Relaxed structures: Rh5InAl4

Films of Rh5InAl4 were cut with (110) or (101) faces. Each has the bulk's composition, and bare surfaces. Indices refer to the conventional cell of the ordered crystal (P4/mmm). On the cubic axes of the simpler crystal in which Al and In aren't told apart, (110) is of the type {110} and (101) is of the type {510}. The in-plane lattice was held at the bulk's, and all atoms relaxed.

Rh5InAl4 (P4/mmm), relaxed in r2SCAN+D3(BJ)-ATM:
{"group": "P4/mmm", "cell": {"a": 2.962, "c": 15.689}, "sites": [["Al", "2h", 0.5, 0.5, 0.0957], ["Al", "2h", 0.5, 0.5, 0.2881], ["In", "1d", 0.5, 0.5, 0.5], ["Rh", "1a", 0, 0, 0], ["Rh", "2g", 0, 0, 0.1892], ["Rh", "2g", 0, 0, 0.3791]]}

The (110) surface of Rh5InAl4 (P4/mmm), 8.4 Å film, relaxed in r2SCAN:
40
Lattice="15.7369 0 0 0 4.1991 0 0 0 19.2814" pbc="T T F"
In 7.868 0 6.13
Al 1.515 0 6.483
Al 4.557 0 6.5
Al 11.18 0 6.5
Al 14.222 0 6.483
Rh 6.045 2.1 6.527
Rh 9.692 2.1 6.527
Rh 0 2.1 6.574
Rh 3.031 2.1 6.574
Rh 12.706 2.1 6.574
In 7.868 2.1 8.525
Rh 0 0 8.632
Rh 3.013 0 8.632
Rh 6.016 0 8.618
Rh 9.721 0 8.618
Rh 12.724 0 8.632
Al 1.515 2.1 8.567
Al 4.568 2.1 8.572
Al 11.169 2.1 8.572
Al 14.221 2.1 8.567
Rh 0 2.1 10.649
Rh 3.013 2.1 10.65
Rh 12.724 2.1 10.65
Al 1.515 0 10.714
Al 4.568 0 10.709
Al 11.169 0 10.709
Al 14.221 0 10.714
Rh 6.016 2.1 10.664
Rh 9.721 2.1 10.664
In 7.868 0 10.757
Rh 0 0 12.707
Rh 3.031 0 12.708
Rh 12.706 0 12.708
Rh 6.045 0 12.755
Rh 9.692 0 12.755
Al 1.515 2.1 12.798
Al 4.557 2.1 12.782
Al 11.18 2.1 12.782
Al 14.222 2.1 12.798
In 7.868 2.1 13.151

The (110) surface of Rh5InAl4 (P4/mmm), 8.4 Å film, relaxed in PBEsol:
40
Lattice="15.7022 0 0 0 4.1873 0 0 0 19.2814" pbc="T T F"
In 7.851 0 6.166
Al 1.51 0 6.467
Al 4.545 0 6.488
Al 11.157 0 6.488
Al 14.192 0 6.467
Rh 0 2.094 6.583
Rh 3.022 2.094 6.584
Rh 6.03 2.094 6.552
Rh 9.672 2.094 6.552
Rh 12.68 2.094 6.584
In 7.851 2.094 8.539
Rh 0 0 8.63
Rh 3.002 0 8.63
Rh 6 0 8.62
Rh 9.702 0 8.62
Rh 12.7 0 8.63
Al 1.51 2.094 8.575
Al 4.552 2.094 8.582
Al 11.151 2.094 8.582
Al 14.192 2.094 8.575
Al 1.51 0 10.707
Al 4.552 0 10.699
In 7.851 0 10.742
Al 11.151 0 10.699
Al 14.192 0 10.707
Rh 0 2.094 10.651
Rh 3.002 2.094 10.652
Rh 6 2.094 10.661
Rh 9.702 2.094 10.661
Rh 12.7 2.094 10.652
Rh 0 0 12.698
Rh 3.022 0 12.697
Rh 6.03 0 12.73
Rh 9.672 0 12.73
Rh 12.68 0 12.697
Al 1.51 2.094 12.815
Al 4.545 2.094 12.794
Al 11.157 2.094 12.794
Al 14.192 2.094 12.815
In 7.851 2.094 13.115

The (110) surface of Rh5InAl4 (P4/mmm), 8.4 Å film, relaxed in r2SCAN+D3(BJ)-ATM:
40
Lattice="15.6883 0 0 0 4.1885 0 0 0 19.2814" pbc="T T F"
In 7.844 0 6.119
Al 1.513 0 6.488
Al 4.547 0 6.5
Al 11.141 0 6.5
Al 14.176 0 6.488
Rh 6.034 2.094 6.526
Rh 9.654 2.094 6.526
Rh 0 2.094 6.581
Rh 3.027 2.094 6.579
Rh 12.662 2.094 6.579
In 7.844 2.094 8.524
Rh 0 0 8.635
Rh 3.011 0 8.634
Rh 6.009 0 8.617
Rh 9.679 0 8.617
Rh 12.677 0 8.634
Al 1.514 2.094 8.571
Al 4.561 2.094 8.575
Al 11.127 2.094 8.575
Al 14.175 2.094 8.571
Rh 0 2.094 10.647
Rh 3.011 2.094 10.647
Rh 12.677 2.094 10.647
Al 1.514 0 10.71
Al 4.561 0 10.707
Al 11.127 0 10.707
Al 14.175 0 10.71
Rh 6.009 2.094 10.664
Rh 9.679 2.094 10.664
In 7.844 0 10.757
Rh 0 0 12.701
Rh 3.027 0 12.702
Rh 12.662 0 12.702
Rh 6.034 0 12.755
Rh 9.654 0 12.755
Al 1.513 2.094 12.793
Al 4.547 2.094 12.782
Al 11.141 2.094 12.782
Al 14.176 2.094 12.793
In 7.844 2.094 13.162

The (101) surface of Rh5InAl4 (P4/mmm), 8.7 Å film, relaxed in r2SCAN:
30
Lattice="16.0145 0 0 0 2.9692 0 0 0 21.172" pbc="T T F"
Al 0.947 1.485 6.57
Rh 9.657 0 6.832
Al 4.147 1.485 7.161
Rh 12.471 0 7.351
In 7.534 1.485 7.477
Rh 15.391 0 7.67
Rh 2.369 0 8.034
Al 10.767 1.485 8.426
Rh 5.412 0 8.598
Al 13.673 1.485 8.873
Al 0.582 1.485 9.329
Rh 9.031 0 9.622
Al 3.659 1.485 9.882
Rh 11.977 0 10.219
Rh 14.915 0 10.586
In 6.907 1.485 10.586
Rh 1.838 0 10.953
Al 10.156 1.485 11.29
Rh 4.784 0 11.55
Al 13.232 1.485 11.843
Al 0.142 1.485 12.299
Rh 8.403 0 12.574
Al 3.048 1.485 12.746
Rh 11.445 0 13.138
Rh 14.438 0 13.502
In 6.281 1.485 13.695
Rh 1.343 0 13.821
Al 9.668 1.485 14.011
Rh 4.158 0 14.34
Al 12.868 1.485 14.602

The (101) surface of Rh5InAl4 (P4/mmm), 8.7 Å film, relaxed in PBEsol:
30
Lattice="15.9789 0 0 0 2.9608 0 0 0 21.172" pbc="T T F"
Al 0.94 1.48 6.558
Rh 9.639 0 6.848
Al 4.146 1.48 7.149
Rh 12.435 0 7.354
In 7.525 1.48 7.5
Rh 15.345 0 7.67
Rh 2.362 0 8.033
Al 10.745 1.48 8.441
Rh 5.408 0 8.606
Al 13.637 1.48 8.876
Al 0.578 1.48 9.322
Rh 9.007 0 9.634
Al 3.65 1.48 9.87
Rh 11.949 0 10.233
Rh 14.881 0 10.586
In 6.892 1.48 10.586
Rh 1.835 0 10.939
Al 10.134 1.48 11.302
Rh 4.777 0 11.538
Al 13.206 1.48 11.85
Al 0.147 1.48 12.296
Rh 8.376 0 12.566
Al 3.039 1.48 12.731
Rh 11.422 0 13.139
Rh 14.418 0 13.502
In 6.258 1.48 13.672
Rh 1.349 0 13.818
Al 9.638 1.48 14.023
Rh 4.145 0 14.324
Al 12.844 1.48 14.614

The (101) surface of Rh5InAl4 (P4/mmm), 8.7 Å film, relaxed in r2SCAN+D3(BJ)-ATM:
30
Lattice="15.9655 0 0 0 2.9617 0 0 0 21.172" pbc="T T F"
Al 0.949 1.481 6.576
Rh 9.633 0 6.83
Al 4.141 1.481 7.168
Rh 12.438 0 7.352
In 7.513 1.481 7.48
Rh 15.344 0 7.675
Rh 2.367 0 8.045
Al 10.736 1.481 8.428
Rh 5.402 0 8.609
Al 13.631 1.481 8.879
Al 0.582 1.481 9.332
Rh 9 0 9.617
Al 3.651 1.481 9.887
Rh 11.938 0 10.218
Rh 14.869 0 10.586
In 6.886 1.481 10.586
Rh 1.834 0 10.954
Al 10.121 1.481 11.285
Rh 4.772 0 11.555
Al 13.19 1.481 11.84
Al 0.141 1.481 12.293
Rh 8.37 0 12.563
Al 3.036 1.481 12.744
Rh 11.406 0 13.127
Rh 14.394 0 13.497
In 6.259 1.481 13.692
Rh 1.334 0 13.82
Al 9.632 1.481 14.004
Rh 4.139 0 14.342
Al 12.824 1.481 14.596
